Relaxed structures: SnGe4Si

In SnGe4Si, one Sn atom in 4 (next to 3 Ge and 1 Si) was replaced by In, Sb or Pb. All runs used one cell of 24 atoms, in which the atoms and the lattice relaxed.

SnGe4Si (Pm), relaxed in r2SCAN:
{"group": "Pm", "cell": {"a": 7.094, "b": 4.085, "c": 10.021, "beta": 90.03}, "sites": [["Ge", "1a", 0.1798, 0, 0.9235], ["Ge", "1a", 0.5044, 0, 0.9988], ["Ge", "1a", 0.5072, 0, 0.2464], ["Ge", "1a", 0.8186, 0, 0.5791], ["Ge", "1b", 0.3343, 0.5, 0.3262], ["Ge", "1b", 0.3474, 0.5, 0.5703], ["Ge", "1b", 0.6552, 0.5, 0.91], ["Ge", "1b", 0.6637, 0.5, 0.663], ["Si", "1a", 0.8323, 0, 0.3384], ["Si", "1b", 0.994, 0.5, 0.2699], ["Sn", "1a", 0.1675, 0, 0.6629], ["Sn", "1b", 0.9956, 0.5, 0.0114]]}

SnGe4Si (Pm), relaxed in PBEsol:
{"group": "Pm", "cell": {"a": 7.092, "b": 4.079, "c": 10.005, "beta": 90.06}, "sites": [["Ge", "1a", 0.3341, 0, 0.3253], ["Ge", "1a", 0.3475, 0, 0.5698], ["Ge", "1a", 0.6553, 0, 0.9099], ["Ge", "1a", 0.6638, 0, 0.6629], ["Ge", "1b", 0.18, 0.5, 0.9238], ["Ge", "1b", 0.505, 0.5, 0.9992], ["Ge", "1b", 0.5077, 0.5, 0.2468], ["Ge", "1b", 0.8185, 0.5, 0.5787], ["Si", "1a", 0.9937, 0, 0.2706], ["Si", "1b", 0.8325, 0.5, 0.3379], ["Sn", "1a", 0.9949, 0, 0.0122], ["Sn", "1b", 0.1669, 0.5, 0.663]]}

In substituting for Sn (next to 3 Ge and 1 Si) in SnGe4Si (Pm), 1 in 4, relaxed in r2SCAN:
24
Lattice="0 -8.1001 0 7.0978 -4.05 -0.0119 -0.0167 4.05 10.0843" pbc="T T T"
Ge 3.516 -6.089 0.012
Ge 3.516 -2.011 0.012
Ge 5.812 -10.174 0.788
Ge 5.812 -6.026 0.788
Ge 2.422 -8.1 0.907
Ge 2.437 -4.05 0.903
Ge 2.395 -8.1 3.357
Sn 5.907 -6.084 3.381
Ge 2.38 -4.05 3.384
Sn 5.907 -2.017 3.381
Ge 1.29 -6.089 4.245
Ge 1.29 -2.011 4.245
Ge 4.619 -4.05 4.346
Ge 4.607 -8.1 4.357
Si 1.182 -6.073 6.657
Si 1.182 -2.027 6.657
Ge 4.714 -4.05 6.795
Ge 4.725 0 6.792
Si 0.04 -4.05 7.339
Si 0.032 0 7.374
Ge 3.483 -6.079 7.607
Ge 3.483 -2.021 7.607
In 0.055 -4.05 9.896
Sn -0.011 0 9.979

In substituting for Sn (next to 3 Ge and 1 Si) in SnGe4Si (Pm), 1 in 4, relaxed in PBEsol:
24
Lattice="0 -8.0823 0 7.0851 -4.0411 -0.0138 -0.0194 4.0411 10.0744" pbc="T T T"
Ge 3.509 -6.077 0.012
Ge 3.509 -2.005 0.012
Ge 5.807 -10.162 0.783
Ge 5.807 -6.002 0.783
Ge 2.412 -8.082 0.903
Ge 2.433 -4.041 0.902
Ge 2.385 -8.082 3.349
Sn 5.898 -6.071 3.374
Ge 2.374 -4.041 3.379
Sn 5.898 -2.011 3.374
Ge 1.287 -6.075 4.244
Ge 1.287 -2.007 4.244
Ge 4.61 -4.041 4.346
Ge 4.594 -8.082 4.353
Si 1.177 -6.061 6.653
Si 1.177 -2.021 6.653
Ge 4.704 -4.041 6.794
Ge 4.713 0 6.788
Si 0.037 -4.041 7.323
Si 0.031 0 7.368
Ge 3.471 -6.065 7.601
Ge 3.471 -2.017 7.601
In 0.059 -4.041 9.871
Sn -0.014 0 9.97

Sb substituting for Sn (next to 3 Ge and 1 Si) in SnGe4Si (Pm), 1 in 4, relaxed in r2SCAN:
24
Lattice="0 -8.1912 0 7.1228 -4.0956 -0.0027 -0.0037 4.0956 10.0275" pbc="T T T"
Ge 5.82 -10.201 0.771
Ge 5.82 -6.181 0.771
Ge 2.519 -8.191 0.924
Ge 2.455 -4.096 0.917
Sn 5.934 -6.131 3.397
Ge 2.393 -4.096 3.393
Sn 5.934 -2.06 3.397
Ge 2.386 0 3.412
Ge 1.29 -6.134 4.234
Ge 1.29 -2.057 4.234
Ge 4.656 -8.191 4.297
Ge 4.639 -4.096 4.318
Si 1.192 -6.147 6.65
Si 1.192 -2.044 6.65
Ge 4.738 -4.096 6.767
Ge 4.731 0 6.76
Si 0.036 -4.096 7.286
Si 0.041 0 7.288
Ge 3.498 -6.142 7.533
Ge 3.498 -2.049 7.533
Sb 0.036 -4.096 9.907
Sn 0.059 0 9.872
Ge 3.51 -2.023 10.009
Ge 3.51 2.023 10.009

Sb substituting for Sn (next to 3 Ge and 1 Si) in SnGe4Si (Pm), 1 in 4, relaxed in PBEsol:
24
Lattice="0 -8.1819 0 7.1089 -4.0909 -0.0026 -0.0037 4.0909 10.0099" pbc="T T T"
Ge 5.811 -10.184 0.766
Ge 5.811 -6.18 0.766
Ge 2.516 -8.182 0.926
Ge 2.453 -4.091 0.92
Sn 5.924 -6.123 3.389
Ge 2.387 -4.091 3.389
Sn 5.924 -2.059 3.389
Ge 2.378 0 3.41
Ge 1.287 -6.126 4.229
Ge 1.287 -2.056 4.229
Ge 4.649 -8.182 4.289
Ge 4.631 -4.091 4.315
Si 1.187 -6.139 6.641
Si 1.187 -2.043 6.641
Ge 4.729 -4.091 6.763
Ge 4.722 0 6.753
Si 0.037 -4.091 7.271
Si 0.042 0 7.266
Ge 3.488 -6.136 7.518
Ge 3.488 -2.046 7.518
Sn 0.069 0 9.845
Sb 0.039 -4.091 9.888
Ge 3.499 -2.02 9.99
Ge 3.499 2.02 9.99

Pb substituting for Sn (next to 3 Ge and 1 Si) in SnGe4Si (Pm), 1 in 4, relaxed in r2SCAN:
24
Lattice="0 -8.1853 0 7.1172 -4.0926 -0.0039 -0.0055 4.0926 10.0491" pbc="T T T"
Ge 3.526 -6.139 0.01
Ge 3.526 -2.046 0.01
Ge 5.816 -10.202 0.786
Ge 5.816 -6.168 0.786
Ge 2.492 -8.185 0.919
Ge 2.45 -4.093 0.903
Ge 2.4 -8.185 3.386
Sn 5.921 -6.145 3.396
Ge 2.393 -4.093 3.384
Sn 5.921 -2.04 3.396
Ge 1.291 -6.143 4.222
Ge 1.291 -2.043 4.222
Ge 4.637 -8.185 4.332
Ge 4.641 -4.093 4.314
Si 1.193 -6.142 6.637
Si 1.193 -2.043 6.637
Ge 4.734 -4.093 6.765
Ge 4.729 0 6.774
Si 0.039 -4.093 7.285
Si 0.037 0 7.334
Ge 3.503 -6.135 7.572
Ge 3.503 -2.05 7.572
Pb 0.035 -4.093 9.927
Sn 0.024 0 9.932

Pb substituting for Sn (next to 3 Ge and 1 Si) in SnGe4Si (Pm), 1 in 4, relaxed in PBEsol:
24
Lattice="0 -8.1691 0 7.1194 -4.0846 -0.006 -0.0085 4.0846 10.0353" pbc="T T T"
Ge 3.523 -6.126 0.004
Ge 3.523 -2.043 0.004
Ge 5.815 -10.182 0.782
Ge 5.815 -6.156 0.782
Ge 2.493 -8.169 0.919
Ge 2.449 -4.085 0.903
Ge 2.4 -8.169 3.382
Sn 5.927 -6.134 3.39
Ge 2.392 -4.085 3.38
Sn 5.927 -2.035 3.39
Ge 1.291 -6.131 4.22
Ge 1.291 -2.039 4.22
Ge 4.636 -8.169 4.332
Ge 4.641 -4.085 4.312
Si 1.19 -6.13 6.632
Si 1.19 -2.039 6.632
Ge 4.736 -4.085 6.763
Ge 4.73 0 6.775
Si 0.037 -4.085 7.264
Si 0.036 0 7.317
Ge 3.497 -6.123 7.556
Ge 3.497 -2.046 7.556
Pb 0.039 -4.085 9.903
Sn 0.027 0 9.91
